Relaxed structures: GaAl3B2As6

In GaAl3B2As6, one As atom in 24 (site 3 of 6) was replaced by Si, Ge or Se. All runs used one cell of 48 atoms, in which the atoms and the lattice relaxed.

GaAl3B2As6 (P3m1), relaxed in vdW-DF3-opt1 (Quantum ESPRESSO):
{"group": "P3m1", "cell": {"a": 3.818, "c": 18.889}, "sites": [["Al", "1a", 0, 0, 0.327], ["Al", "1b", "1/3", "2/3", 0.6843], ["Al", "1c", "2/3", "1/3", 0.5057], ["As", "1a", 0, 0, 0.4565], ["As", "1a", 0, 0, 0.9577], ["As", "1b", "1/3", "2/3", 0.2783], ["As", "1b", "1/3", "2/3", 0.815], ["As", "1c", "2/3", "1/3", 0.1012], ["As", "1c", "2/3", "1/3", 0.6352], ["B", "1a", 0, 0, 0.8483], ["B", "1c", "2/3", "1/3", 0.9913], ["Ga", "1b", "1/3", "2/3", 0.1495]]}

GaAl3B2As6 (P3m1), relaxed in r2SCAN+SOC (our DFT code):
{"group": "P3m1", "cell": {"a": 3.815, "c": 18.843}, "sites": [["Al", "1a", 0, 0, 0.3269], ["Al", "1b", "1/3", "2/3", 0.6837], ["Al", "1c", "2/3", "1/3", 0.5054], ["As", "1a", 0, 0, 0.4565], ["As", "1a", 0, 0, 0.9578], ["As", "1b", "1/3", "2/3", 0.2785], ["As", "1b", "1/3", "2/3", 0.8145], ["As", "1c", "2/3", "1/3", 0.1017], ["As", "1c", "2/3", "1/3", 0.6349], ["B", "1a", 0, 0, 0.8485], ["B", "1c", "2/3", "1/3", 0.9919], ["Ga", "1b", "1/3", "2/3", 0.1497]]}

GaAl3B2As6 (P3m1), relaxed in HSE06 (our DFT code):
{"group": "P3m1", "cell": {"a": 3.805, "c": 18.896}, "sites": [["Al", "1a", 0, 0, 0.3272], ["Al", "1b", "1/3", "2/3", 0.5058], ["Al", "1c", "2/3", "1/3", 0.6844], ["As", "1a", 0, 0, 0.4564], ["As", "1a", 0, 0, 0.9577], ["As", "1b", "1/3", "2/3", 0.1009], ["As", "1b", "1/3", "2/3", 0.635], ["As", "1c", "2/3", "1/3", 0.2782], ["As", "1c", "2/3", "1/3", 0.815], ["B", "1a", 0, 0, 0.8486], ["B", "1b", "1/3", "2/3", 0.9914], ["Ga", "1c", "2/3", "1/3", 0.1495]]}

Si substituting for As (site 3 of 6) in GaAl3B2As6 (P3m1), 1 in 24, spin-polarized, relaxed in r2SCAN (our DFT code):
{"group": "P3m1", "cell": {"a": 7.604, "c": 18.943}, "sites": [["Al", "1a", 0, 0, 0.4949], ["Al", "1b", "1/3", "2/3", 0.3163], ["Al", "1c", "2/3", "1/3", 0.6725], ["Al", "3d", 0.0011, 0.5005, 0.4948], ["Al", "3d", 0.1673, 0.3346, 0.6733], ["Al", "3d", 0.3278, 0.1639, 0.3148], ["As", "1a", 0, 0, 0.8986], ["As", "1b", "1/3", "2/3", 0.1854], ["As", "1b", "1/3", "2/3", 0.7231], ["As", "1c", "2/3", "1/3", 0.0418], ["As", "1c", "2/3", "1/3", 0.5436], ["As", "3d", 0.1668, 0.3336, 0.0421], ["As", "3d", 0.1669, 0.3338, 0.5451], ["As", "3d", 0.3335, 0.1667, 0.7219], ["As", "3d", 0.3346, 0.1673, 0.1846], ["As", "3d", 0.5001, 0.0002, 0.8987], ["As", "3d", 0.5006, 0.0013, 0.3654], ["B", "1a", 0, 0, 0.0079], ["B", "1c", "2/3", "1/3", 0.1502], ["B", "3d", 0.1667, 0.3334, 0.1509], ["B", "3d", 0.5001, 0.0002, 0.0078], ["Ga", "1b", "1/3", "2/3", 0.8504], ["Ga", "3d", 0.3334, 0.1667, 0.8497], ["Si", "1a", 0, 0, 0.3681]]}

Si substituting for As (site 3 of 6) in GaAl3B2As6 (P3m1), 1 in 24, spin-polarized, relaxed in PBEsol (our DFT code):
{"group": "P3m1", "cell": {"a": 7.57, "c": 18.947}, "sites": [["Al", "1a", 0, 0, 0.4945], ["Al", "1b", "1/3", "2/3", 0.3154], ["Al", "1c", "2/3", "1/3", 0.6722], ["Al", "3d", 0.0012, 0.5006, 0.4938], ["Al", "3d", 0.1675, 0.335, 0.6732], ["Al", "3d", 0.326, 0.163, 0.3138], ["As", "1a", 0, 0, 0.8998], ["As", "1b", "1/3", "2/3", 0.1844], ["As", "1b", "1/3", "2/3", 0.7242], ["As", "1c", "2/3", "1/3", 0.042], ["As", "1c", "2/3", "1/3", 0.5435], ["As", "3d", 0.1668, 0.3335, 0.0422], ["As", "3d", 0.167, 0.3339, 0.5452], ["As", "3d", 0.3335, 0.1667, 0.7227], ["As", "3d", 0.3344, 0.1672, 0.1835], ["As", "3d", 0.5002, 0.0004, 0.8999], ["As", "3d", 0.5011, 0.0023, 0.3648], ["B", "1a", 0, 0, 0.0087], ["B", "1c", "2/3", "1/3", 0.1502], ["B", "3d", 0.1667, 0.3333, 0.1508], ["B", "3d", 0.5002, 0.0003, 0.0087], ["Ga", "1b", "1/3", "2/3", 0.8511], ["Ga", "3d", 0.3334, 0.1667, 0.8501], ["Si", "1a", 0, 0, 0.3681]]}

Ge substituting for As (site 3 of 6) in GaAl3B2As6 (P3m1), 1 in 24, spin-polarized, relaxed in r2SCAN (our DFT code):
{"group": "P3m1", "cell": {"a": 7.608, "c": 18.949}, "sites": [["Al", "1a", 0, 0, 0.4963], ["Al", "1b", "1/3", "2/3", 0.3158], ["Al", "1c", "2/3", "1/3", 0.6728], ["Al", "3d", 0.0009, 0.5004, 0.495], ["Al", "3d", 0.1674, 0.3348, 0.6737], ["Al", "3d", 0.3301, 0.1651, 0.3142], ["As", "1a", 0, 0, 0.8985], ["As", "1b", "1/3", "2/3", 0.1851], ["As", "1b", "1/3", "2/3", 0.7233], ["As", "1c", "2/3", "1/3", 0.0415], ["As", "1c", "2/3", "1/3", 0.5437], ["As", "3d", 0.1668, 0.3335, 0.0419], ["As", "3d", 0.1672, 0.3345, 0.5454], ["As", "3d", 0.3335, 0.1667, 0.7219], ["As", "3d", 0.3348, 0.1674, 0.1843], ["As", "3d", 0.5001, 0.0002, 0.8986], ["As", "3d", 0.5004, 0.0007, 0.3655], ["B", "1a", 0, 0, 0.0078], ["B", "1c", "2/3", "1/3", 0.1498], ["B", "3d", 0.1668, 0.3336, 0.1507], ["B", "3d", 0.5001, 0.0003, 0.0076], ["Ga", "1b", "1/3", "2/3", 0.8507], ["Ga", "3d", 0.3334, 0.1667, 0.8498], ["Ge", "1a", 0, 0, 0.3688]]}

Ge substituting for As (site 3 of 6) in GaAl3B2As6 (P3m1), 1 in 24, spin-polarized, relaxed in PBEsol (our DFT code):
{"group": "P3m1", "cell": {"a": 7.574, "c": 18.956}, "sites": [["Al", "1a", 0, 0, 0.496], ["Al", "1b", "1/3", "2/3", 0.3149], ["Al", "1c", "2/3", "1/3", 0.6725], ["Al", "3d", 0.001, 0.5005, 0.494], ["Al", "3d", 0.1676, 0.3353, 0.6737], ["Al", "3d", 0.3284, 0.1642, 0.3132], ["As", "1a", 0, 0, 0.8996], ["As", "1b", "1/3", "2/3", 0.184], ["As", "1b", "1/3", "2/3", 0.7246], ["As", "1c", "2/3", "1/3", 0.0416], ["As", "1c", "2/3", "1/3", 0.5436], ["As", "3d", 0.1668, 0.3335, 0.042], ["As", "3d", 0.1674, 0.3348, 0.5456], ["As", "3d", 0.3335, 0.1668, 0.7227], ["As", "3d", 0.3346, 0.1673, 0.1831], ["As", "3d", 0.5002, 0.0004, 0.8998], ["As", "3d", 0.5008, 0.0016, 0.3648], ["B", "1a", 0, 0, 0.0086], ["B", "1c", "2/3", "1/3", 0.1498], ["B", "3d", 0.1667, 0.3334, 0.1505], ["B", "3d", 0.5002, 0.0004, 0.0085], ["Ga", "1b", "1/3", "2/3", 0.8515], ["Ga", "3d", 0.3335, 0.1667, 0.8502], ["Ge", "1a", 0, 0, 0.3689]]}

Se substituting for As (site 3 of 6) in GaAl3B2As6 (P3m1), 1 in 24, relaxed in r2SCAN (our DFT code):
{"group": "P3m1", "cell": {"a": 7.641, "c": 18.843}, "sites": [["Al", "1a", 0, 0, 0.4999], ["Al", "1b", "1/3", "2/3", 0.3132], ["Al", "1c", "2/3", "1/3", 0.6744], ["Al", "3d", 0.1666, 0.3332, 0.6741], ["Al", "3d", 0.3448, 0.1724, 0.3131], ["Al", "3d", 0.501, 0.002, 0.4952], ["As", "1a", 0, 0, 0.8988], ["As", "1b", "1/3", "2/3", 0.1837], ["As", "1b", "1/3", "2/3", 0.7218], ["As", "1c", "2/3", "1/3", 0.0419], ["As", "1c", "2/3", "1/3", 0.5444], ["As", "3d", 0.0029, 0.5015, 0.3654], ["As", "3d", 0.1666, 0.3332, 0.0415], ["As", "3d", 0.1679, 0.3358, 0.5435], ["As", "3d", 0.3319, 0.1659, 0.1838], ["As", "3d", 0.3332, 0.1666, 0.722], ["As", "3d", 0.5001, 0.0002, 0.8988], ["B", "1a", 0, 0, 0.0088], ["B", "1c", "2/3", "1/3", 0.1517], ["B", "3d", 0.1671, 0.3343, 0.151], ["B", "3d", 0.5, 0.0001, 0.0088], ["Ga", "1b", "1/3", "2/3", 0.8512], ["Ga", "3d", 0.3331, 0.1666, 0.8513], ["Se", "1a", 0, 0, 0.3648]]}

Se substituting for As (site 3 of 6) in GaAl3B2As6 (P3m1), 1 in 24, relaxed in PBEsol (our DFT code):
{"group": "P3m1", "cell": {"a": 7.607, "c": 18.851}, "sites": [["Al", "1a", 0, 0, 0.499], ["Al", "1b", "1/3", "2/3", 0.3118], ["Al", "1c", "2/3", "1/3", 0.6747], ["Al", "3d", 0.1666, 0.3331, 0.6741], ["Al", "3d", 0.3448, 0.1724, 0.312], ["Al", "3d", 0.5012, 0.0023, 0.4947], ["As", "1a", 0, 0, 0.8999], ["As", "1b", "1/3", "2/3", 0.1823], ["As", "1b", "1/3", "2/3", 0.7227], ["As", "1c", "2/3", "1/3", 0.0419], ["As", "1c", "2/3", "1/3", 0.545], ["As", "3d", 0.0034, 0.5017, 0.3652], ["As", "3d", 0.1666, 0.3332, 0.0414], ["As", "3d", 0.168, 0.3361, 0.5438], ["As", "3d", 0.3318, 0.1659, 0.1825], ["As", "3d", 0.333, 0.1665, 0.723], ["As", "3d", 0.5001, 0.0001, 0.8998], ["B", "1a", 0, 0, 0.0094], ["B", "1c", "2/3", "1/3", 0.1515], ["B", "3d", 0, 0.5, 0.0095], ["B", "3d", 0.167, 0.334, 0.1507], ["Ga", "1b", "1/3", "2/3", 0.8517], ["Ga", "3d", 0.3331, 0.1666, 0.8518], ["Se", "1a", 0, 0, 0.3644]]}

Se substituting for As (site 3 of 6) in GaAl3B2As6 (P3m1), 1 in 24, relaxed in vdW-DF3-opt1 (Quantum ESPRESSO):
{"group": "P3m1", "cell": {"a": 7.646, "c": 18.893}, "sites": [["Al", "1a", 0, 0, 0.4993], ["Al", "1b", "1/3", "2/3", 0.3124], ["Al", "1c", "2/3", "1/3", 0.6745], ["Al", "3d", 0.1666, 0.3331, 0.674], ["Al", "3d", 0.3446, 0.1723, 0.3125], ["Al", "3d", 0.5011, 0.0022, 0.4948], ["As", "1a", 0, 0, 0.8994], ["As", "1b", "1/3", "2/3", 0.183], ["As", "1b", "1/3", "2/3", 0.722], ["As", "1c", "2/3", "1/3", 0.0419], ["As", "1c", "2/3", "1/3", 0.5446], ["As", "3d", 0.0033, 0.5016, 0.3653], ["As", "3d", 0.1666, 0.3332, 0.0415], ["As", "3d", 0.168, 0.336, 0.5436], ["As", "3d", 0.3319, 0.166, 0.1832], ["As", "3d", 0.3331, 0.1665, 0.7223], ["As", "3d", 0.5001, 0.0002, 0.8994], ["B", "1a", 0, 0, 0.0094], ["B", "1c", "2/3", "1/3", 0.1519], ["B", "3d", 0.1672, 0.3344, 0.1511], ["B", "3d", 0.5001, 0.0002, 0.0094], ["Ga", "1b", "1/3", "2/3", 0.8514], ["Ga", "3d", 0.3331, 0.1666, 0.8515], ["Se", "1a", 0, 0, 0.3646]]}

Se substituting for As (site 3 of 6) in GaAl3B2As6 (P3m1), 1 in 24, relaxed in r2SCAN+SOC (our DFT code):
{"group": "P3m1", "cell": {"a": 7.641, "c": 18.842}, "sites": [["Al", "1a", 0, 0, 0.4999], ["Al", "1b", "1/3", "2/3", 0.3132], ["Al", "1c", "2/3", "1/3", 0.6744], ["Al", "3d", 0.1666, 0.3332, 0.6741], ["Al", "3d", 0.3448, 0.1724, 0.3131], ["Al", "3d", 0.501, 0.002, 0.4952], ["As", "1a", 0, 0, 0.8988], ["As", "1b", "1/3", "2/3", 0.1837], ["As", "1b", "1/3", "2/3", 0.7218], ["As", "1c", "2/3", "1/3", 0.0418], ["As", "1c", "2/3", "1/3", 0.5444], ["As", "3d", 0.0029, 0.5015, 0.3654], ["As", "3d", 0.1666, 0.3332, 0.0415], ["As", "3d", 0.1679, 0.3358, 0.5436], ["As", "3d", 0.3319, 0.1659, 0.1838], ["As", "3d", 0.3332, 0.1666, 0.722], ["As", "3d", 0.5001, 0.0002, 0.8988], ["B", "1a", 0, 0, 0.0088], ["B", "1c", "2/3", "1/3", 0.1517], ["B", "3d", 0.1671, 0.3343, 0.151], ["B", "3d", 0.5, 0.0001, 0.0088], ["Ga", "1b", "1/3", "2/3", 0.8513], ["Ga", "3d", 0.3331, 0.1666, 0.8513], ["Se", "1a", 0, 0, 0.3648]]}

Se substituting for As (site 3 of 6) in GaAl3B2As6 (P3m1), 1 in 24, relaxed in HSE06 (our DFT code):
{"group": "P3m1", "cell": {"a": 7.618, "c": 18.883}, "sites": [["Al", "1a", 0, 0, 0.4994], ["Al", "1b", "1/3", "2/3", 0.3121], ["Al", "1c", "2/3", "1/3", 0.6741], ["Al", "3d", 0.1664, 0.3328, 0.674], ["Al", "3d", 0.3451, 0.1726, 0.3122], ["Al", "3d", 0.5008, 0.0016, 0.4947], ["As", "1a", 0, 0, 0.8997], ["As", "1b", "1/3", "2/3", 0.1827], ["As", "1b", "1/3", "2/3", 0.7222], ["As", "1c", "2/3", "1/3", 0.042], ["As", "1c", "2/3", "1/3", 0.5443], ["As", "3d", 0.0033, 0.5017, 0.3652], ["As", "3d", 0.1666, 0.3333, 0.0417], ["As", "3d", 0.1679, 0.3358, 0.5437], ["As", "3d", 0.3308, 0.1654, 0.183], ["As", "3d", 0.3334, 0.1667, 0.7224], ["As", "3d", 0.5001, 0.0002, 0.8998], ["B", "1a", 0, 0, 0.0094], ["B", "1c", "2/3", "1/3", 0.1516], ["B", "3d", 0.0002, 0.5001, 0.0095], ["B", "3d", 0.1665, 0.3329, 0.1509], ["Ga", "1b", "1/3", "2/3", 0.8516], ["Ga", "3d", 0.3332, 0.1666, 0.8517], ["Se", "1a", 0, 0, 0.3645]]}
